Relaxed structures: C18H12N4

Hydrostatic pressure was applied to C18H12N4. The atoms and the lattice relaxed at each pressure.

C18H12N4 (P-1), relaxed in HSE06+D3 (VASP):
{"group": "P-1", "cell": {"a": 6.402, "b": 7.489, "c": 8.149, "alpha": 103.15, "beta": 91.83, "gamma": 103.64}, "sites": [["C", "2i", 0.0154, 0.7028, 0.4024], ["C", "2i", 0.051, 0.4285, 0.4949], ["C", "2i", 0.1949, 0.8096, 0.9295], ["C", "2i", 0.2737, 0.9344, 0.8306], ["C", "2i", 0.28, 0.6543, 0.9275], ["C", "2i", 0.3037, 0.2753, 0.3802], ["C", "2i", 0.4395, 0.9054, 0.7313], ["C", "2i", 0.4442, 0.624, 0.8274], ["C", "2i", 0.4743, 0.2502, 0.2722], ["H", "2i", 0.0676, 0.8326, 0.0097], ["H", "2i", 0.2062, 0.0539, 0.8305], ["H", "2i", 0.2163, 0.5578, 0.0051], ["H", "2i", 0.2544, 0.1682, 0.4523], ["H", "2i", 0.4899, 0.4974, 0.1774], ["H", "2i", 0.4944, 0.9958, 0.3436], ["N", "2i", 0.0556, 0.8153, 0.3242], ["N", "2i", 0.2124, 0.4126, 0.3903]]}

C18H12N4 (P-1), relaxed in r2SCAN+rVV10 (our DFT code):
{"group": "P-1", "cell": {"a": 6.334, "b": 7.491, "c": 8.019, "alpha": 104.2, "beta": 92.97, "gamma": 104.53}, "sites": [["C", "2i", 0.0168, 0.7027, 0.4025], ["C", "2i", 0.0511, 0.4282, 0.495], ["C", "2i", 0.1917, 0.8102, 0.9305], ["C", "2i", 0.2718, 0.935, 0.8313], ["C", "2i", 0.2773, 0.6552, 0.9288], ["C", "2i", 0.3054, 0.2754, 0.3812], ["C", "2i", 0.438, 0.9057, 0.7311], ["C", "2i", 0.4421, 0.6244, 0.828], ["C", "2i", 0.4753, 0.2499, 0.2722], ["H", "2i", 0.0638, 0.8332, 0.011], ["H", "2i", 0.2044, 0.0544, 0.8313], ["H", "2i", 0.2128, 0.5588, 0.0066], ["H", "2i", 0.256, 0.1691, 0.4544], ["H", "2i", 0.4924, 0.4971, 0.1772], ["H", "2i", 0.4948, 0.9957, 0.344], ["N", "2i", 0.0563, 0.8156, 0.3245], ["N", "2i", 0.2134, 0.4128, 0.3906]]}

C18H12N4 (P-1), at 0.5 GPa, relaxed in HSE06+D3 (VASP):
{"group": "P-1", "cell": {"a": 6.333, "b": 7.397, "c": 8.018, "alpha": 103.12, "beta": 92.6, "gamma": 104.06}, "sites": [["C", "2i", 0.0154, 0.7058, 0.4023], ["C", "2i", 0.0515, 0.4282, 0.4946], ["C", "2i", 0.1905, 0.8099, 0.9319], ["C", "2i", 0.2709, 0.9369, 0.8326], ["C", "2i", 0.2759, 0.6531, 0.9307], ["C", "2i", 0.3058, 0.275, 0.3797], ["C", "2i", 0.4373, 0.9078, 0.7323], ["C", "2i", 0.4408, 0.6226, 0.8298], ["C", "2i", 0.4766, 0.2496, 0.2706], ["H", "2i", 0.0623, 0.8327, 0.0122], ["H", "2i", 0.2037, 0.058, 0.8325], ["H", "2i", 0.2113, 0.555, 0.0089], ["H", "2i", 0.2566, 0.167, 0.4534], ["H", "2i", 0.4936, 0.5005, 0.1751], ["H", "2i", 0.4955, 0.9917, 0.3431], ["N", "2i", 0.0566, 0.8202, 0.3235], ["N", "2i", 0.2138, 0.4135, 0.3892]]}

C18H12N4 (P-1), at 0.5 GPa, relaxed in r2SCAN+rVV10 (our DFT code):
{"group": "P-1", "cell": {"a": 6.297, "b": 7.39, "c": 7.881, "alpha": 104.03, "beta": 93.35, "gamma": 105.11}, "sites": [["C", "2i", 0.0168, 0.7064, 0.4023], ["C", "2i", 0.0517, 0.428, 0.4948], ["C", "2i", 0.1879, 0.8104, 0.9329], ["C", "2i", 0.2695, 0.9365, 0.8315], ["C", "2i", 0.2731, 0.654, 0.9335], ["C", "2i", 0.3083, 0.2768, 0.3816], ["C", "2i", 0.4363, 0.9067, 0.7307], ["C", "2i", 0.4387, 0.6227, 0.832], ["C", "2i", 0.4779, 0.2506, 0.2709], ["H", "2i", 0.0588, 0.8334, 0.0132], ["H", "2i", 0.2024, 0.057, 0.83], ["H", "2i", 0.2076, 0.5569, 0.0134], ["H", "2i", 0.2611, 0.1712, 0.4588], ["H", "2i", 0.4953, 0.9938, 0.3463], ["H", "2i", 0.4966, 0.5004, 0.172], ["N", "2i", 0.0573, 0.8227, 0.3246], ["N", "2i", 0.2143, 0.4141, 0.3887]]}

C18H12N4 (P-1), at 1 GPa, relaxed in HSE06+D3 (VASP):
{"group": "P-1", "cell": {"a": 6.298, "b": 7.307, "c": 7.91, "alpha": 103.05, "beta": 93.15, "gamma": 104.62}, "sites": [["C", "2i", 0.0151, 0.7084, 0.4016], ["C", "2i", 0.052, 0.4279, 0.4946], ["C", "2i", 0.1893, 0.8103, 0.9334], ["C", "2i", 0.2706, 0.9389, 0.8328], ["C", "2i", 0.2739, 0.6517, 0.9332], ["C", "2i", 0.3081, 0.276, 0.381], ["C", "2i", 0.4367, 0.9094, 0.7317], ["C", "2i", 0.4386, 0.6208, 0.8314], ["C", "2i", 0.4782, 0.2499, 0.2706], ["H", "2i", 0.0609, 0.8332, 0.0141], ["H", "2i", 0.2041, 0.0614, 0.8323], ["H", "2i", 0.2089, 0.5525, 0.0127], ["H", "2i", 0.2608, 0.1684, 0.4578], ["H", "2i", 0.4953, 0.9888, 0.3447], ["H", "2i", 0.4967, 0.5039, 0.1733], ["N", "2i", 0.0568, 0.8247, 0.3222], ["N", "2i", 0.2143, 0.4143, 0.3882]]}

C18H12N4 (P-1), at 1 GPa, relaxed in r2SCAN+rVV10 (our DFT code):
{"group": "P-1", "cell": {"a": 6.277, "b": 7.29, "c": 7.786, "alpha": 103.91, "beta": 93.69, "gamma": 105.48}, "sites": [["C", "2i", 0.0167, 0.7095, 0.4021], ["C", "2i", 0.0521, 0.4275, 0.4947], ["C", "2i", 0.1857, 0.8104, 0.9342], ["C", "2i", 0.2687, 0.9389, 0.8322], ["C", "2i", 0.2702, 0.652, 0.9355], ["C", "2i", 0.3109, 0.2777, 0.3827], ["C", "2i", 0.4355, 0.9087, 0.7307], ["C", "2i", 0.4361, 0.6206, 0.8335], ["C", "2i", 0.4798, 0.251, 0.2707], ["H", "2i", 0.0559, 0.8334, 0.0145], ["H", "2i", 0.2025, 0.0612, 0.8306], ["H", "2i", 0.2041, 0.5533, 0.0163], ["H", "2i", 0.266, 0.1726, 0.4631], ["H", "2i", 0.4951, 0.9901, 0.3469], ["H", "2i", 0.5, 0.5044, 0.1705], ["N", "2i", 0.0583, 0.8281, 0.324], ["N", "2i", 0.2149, 0.4149, 0.3875]]}

C18H12N4 (P-1), at 1.5 GPa, relaxed in HSE06+D3 (VASP):
{"group": "P-1", "cell": {"a": 6.283, "b": 7.219, "c": 7.82, "alpha": 103.09, "beta": 93.54, "gamma": 104.97}, "sites": [["C", "2i", 0.0148, 0.7109, 0.4012], ["C", "2i", 0.0523, 0.4275, 0.4945], ["C", "2i", 0.1882, 0.8106, 0.9344], ["C", "2i", 0.2706, 0.9413, 0.8334], ["C", "2i", 0.272, 0.6501, 0.9345], ["C", "2i", 0.3101, 0.2765, 0.382], ["C", "2i", 0.4364, 0.9115, 0.7316], ["C", "2i", 0.4368, 0.6191, 0.8322], ["C", "2i", 0.4795, 0.25, 0.2706], ["H", "2i", 0.0596, 0.8336, 0.0153], ["H", "2i", 0.2049, 0.0655, 0.833], ["H", "2i", 0.2064, 0.5496, 0.0146], ["H", "2i", 0.2649, 0.1696, 0.4617], ["H", "2i", 0.4947, 0.9851, 0.3451], ["H", "2i", 0.4993, 0.5073, 0.1727], ["N", "2i", 0.0574, 0.8287, 0.3212], ["N", "2i", 0.2144, 0.4147, 0.3871]]}

C18H12N4 (P-1), at 1.5 GPa, relaxed in r2SCAN+rVV10 (our DFT code):
{"group": "P-1", "cell": {"a": 6.264, "b": 7.201, "c": 7.71, "alpha": 103.77, "beta": 93.91, "gamma": 105.81}, "sites": [["C", "2i", 0.0166, 0.7124, 0.4018], ["C", "2i", 0.0524, 0.4271, 0.4946], ["C", "2i", 0.1842, 0.8105, 0.9352], ["C", "2i", 0.268, 0.6501, 0.9371], ["C", "2i", 0.2687, 0.9411, 0.8328], ["C", "2i", 0.3133, 0.2787, 0.3839], ["C", "2i", 0.434, 0.6185, 0.8346], ["C", "2i", 0.4351, 0.9106, 0.7305], ["C", "2i", 0.4814, 0.2513, 0.2707], ["H", "2i", 0.0542, 0.8335, 0.0155], ["H", "2i", 0.2011, 0.55, 0.0186], ["H", "2i", 0.2034, 0.0652, 0.8312], ["H", "2i", 0.2708, 0.1746, 0.4676], ["H", "2i", 0.4945, 0.9866, 0.3476], ["H", "2i", 0.4971, 0.4918, 0.8306], ["N", "2i", 0.0594, 0.833, 0.3235], ["N", "2i", 0.2151, 0.4154, 0.3863]]}

C18H12N4 (P-1), at 2 GPa, relaxed in HSE06+D3 (VASP):
{"group": "P-1", "cell": {"a": 6.28, "b": 7.123, "c": 7.753, "alpha": 103.06, "beta": 93.68, "gamma": 105.32}, "sites": [["C", "2i", 0.0144, 0.7136, 0.4009], ["C", "2i", 0.0526, 0.427, 0.4944], ["C", "2i", 0.1871, 0.8111, 0.9353], ["C", "2i", 0.2697, 0.6482, 0.9356], ["C", "2i", 0.2709, 0.9439, 0.8339], ["C", "2i", 0.3126, 0.2777, 0.3834], ["C", "2i", 0.4342, 0.6167, 0.8326], ["C", "2i", 0.436, 0.9134, 0.7312], ["C", "2i", 0.4814, 0.2506, 0.271], ["H", "2i", 0.0587, 0.8346, 0.0165], ["H", "2i", 0.2036, 0.5464, 0.0165], ["H", "2i", 0.2065, 0.0703, 0.8339], ["H", "2i", 0.27, 0.1717, 0.4663], ["H", "2i", 0.4942, 0.9816, 0.346], ["H", "2i", 0.497, 0.4882, 0.8276], ["N", "2i", 0.0579, 0.8332, 0.3203], ["N", "2i", 0.2146, 0.4153, 0.386]]}

C18H12N4 (P-1), at 2 GPa, relaxed in r2SCAN+rVV10 (our DFT code):
{"group": "P-1", "cell": {"a": 6.258, "b": 7.114, "c": 7.648, "alpha": 103.64, "beta": 94.09, "gamma": 106.09}, "sites": [["C", "2i", 0.0164, 0.715, 0.4015], ["C", "2i", 0.0527, 0.4267, 0.4945], ["C", "2i", 0.1835, 0.8109, 0.9358], ["C", "2i", 0.2663, 0.6483, 0.938], ["C", "2i", 0.2693, 0.9438, "5/6"], ["C", "2i", 0.3153, 0.2795, 0.3853], ["C", "2i", 0.4321, 0.6166, 0.8349], ["C", "2i", 0.4352, 0.9129, 0.7302], ["C", "2i", 0.4826, 0.2514, 0.271], ["H", "2i", 0.0533, 0.834, 0.0162], ["H", "2i", 0.1988, 0.5468, 0.02], ["H", "2i", 0.2053, 0.07, 0.8323], ["H", "2i", 0.2756, 0.1766, 0.4723], ["H", "2i", 0.4935, 0.9826, 0.3481], ["H", "2i", 0.4942, 0.488, 0.8307], ["N", "2i", 0.0603, 0.8374, 0.3227], ["N", "2i", 0.215, 0.4156, 0.3851]]}
